Relaxed structures: ZnO

One point defect at a time was put into ZnO: O vacancy; Zn vacancy. The perfect cell has 36 atoms. Its lattice was held, and the atoms relaxed.

A neutral O vacancy in ZnO (P63mc), 36-atom cell, relaxed in PBE:
{"group": "R3m", "cell": {"a": 9.839, "c": 15.881}, "sites": [["O", "3a", 0, 0, 0.1513], ["O", "3a", 0, 0, 0.4846], ["O", "9b", 0.1089, 0.2178, 0.9823], ["O", "9b", 0.1102, 0.2203, 0.6545], ["O", "9b", 0.1107, 0.5554, 0.9844], ["O", "18c", 0.0014, 0.3312, 0.8176], ["Zn", "3a", 0, 0, 0.2773], ["Zn", "3a", 0, 0, 0.6109], ["Zn", "3a", 0, 0, 0.9309], ["Zn", "9b", 0.1019, 0.2038, 0.782], ["Zn", "9b", 0.11, 0.555, 0.1108], ["Zn", "9b", 0.1104, 0.2208, 0.1095], ["Zn", "18c", 0.0003, 0.3347, 0.2782]]}

A neutral Zn vacancy in ZnO (P63mc), 36-atom cell, spin-polarized, relaxed in PBE:
{"group": "R3m", "cell": {"a": 9.839, "c": 15.881}, "sites": [["O", "3a", 0, 0, 0.1531], ["O", "3a", 0, 0, 0.4843], ["O", "3a", 0, 0, 0.803], ["O", "9b", 0.0882, 0.5441, 0.656], ["O", "9b", 0.1098, 0.5549, 0.3165], ["O", "9b", 0.11, 0.555, 0.9843], ["O", "18c", 0.0003, 0.3335, 0.8182], ["Zn", "3a", 0, 0, 0.2799], ["Zn", "3a", 0, 0, 0.6119], ["Zn", "9b", 0.1099, 0.2197, 0.1099], ["Zn", "9b", 0.1101, 0.5551, 0.1108], ["Zn", "9b", 0.1104, 0.2208, 0.7784], ["Zn", "18c", 0, 0.3306, 0.9441]]}
